Mo2SiP (Pmc21)

This crystal was built from MoAs (Pnma) by replacing As by P, then making a 1 + 1 superlattice of P and Si (010) planes.

Method
Structure relaxed by r2SCAN in our DFT code. Relaxed separately: the hybrid HSE06 (our DFT code), PBEsol (our DFT code) and the machine-learned potential PET-OMAD-S.

Computing times, on virtual CPUs of a shared AMD EPYC server
Method | k-points | One run
r2SCAN (our DFT code) | 12×7×6 | 64 s on 1 CPU
r2SCAN (VASP) | 12×7×6 | not given
PBEsol (our DFT code) | 12×7×6 | 47 s on 1 CPU
rMS-RPBEl (VASP) | 12×7×6 | not given
r2SCAN (our DFT code, second run) | 12×7×6 | 1.7 min on 1 CPU
HSE06 (our DFT code) | 11×7×6 | 66 s on 6 CPUs
PET-OMAD-S | n/a | under 1 s on 1 CPU
PBEsol+DMFT (w2dynamics) | 12×6×6 | not given
One run is the wall time to compute the 8-atom cell from scratch, at fixed geometry with those k-points, plus any analysis of its bands, orbitals and charges, which differs between methods. DMFT's k-points and times are for primitive cells, which can have fewer atoms, and one run covers its bands and all the iterations of its loop.

The formation energy's elemental references include orthorhombic P. HSE06 tends to make a metal's bands too wide and its moments too large, so a GGA is often nearer to measurement. The density of states is a broadened average over interpolated bands, and can be 20% or more from the value at the Fermi level itself. A review of the runs doubts the density of states, as the average over energy may be far from the value at the Fermi level itself, and can even change the other way.

Structure
The crystal is orthorhombic (Pmc21). Its primitive cell in fractional coordinates:
a, b, c = 3.216, 5.657, 6.449 Å; α, β, γ = 90°, 90°, 90°
Si 0.75 0.333 0.9402
Si 0.75 0.833 0.5598
P 0.25 0.6692 0.0586
P 0.25 0.1692 0.4414
Mo 0.75 0.4906 0.3144
Mo 0.25 0.5072 0.6819
Mo 0.25 0.0072 0.8181
Mo 0.75 0.9906 0.1856

Stability
At 0 K, PBEsol finds no imaginary vibration at the zone centre.

Properties
Method | Formation energy (eV/atom) | Volume per atom (Å³) | Bulk modulus (GPa) | Density of states within 0.4 eV of E_F (states/eV per atom)
r2SCAN | −0.427 | 14.66 | n/a | 0.49
HSE06 | −0.450 | 14.40 | n/a | 0.40
PBEsol | −0.501 | 14.40 | n/a | 0.52
PET-OMAD-S | −0.500 | 14.37 | 202 | n/a

It has no band gap in r2SCAN, and the states at the Fermi level are mainly Mo d. It has none in HSE06 either. Dynamical mean-field theory (PBEsol+DMFT in w2dynamics; U = 3.2 eV and J = 0.53 eV on Mo d; a static U of 2 eV on P p) describes the paramagnet at 600 K. Such results depend on U and J, and some true Mott insulators stay metals. The paramagnet is a Fermi liquid. It has a mass enhancement of 1.1 and no large unscreened d moment.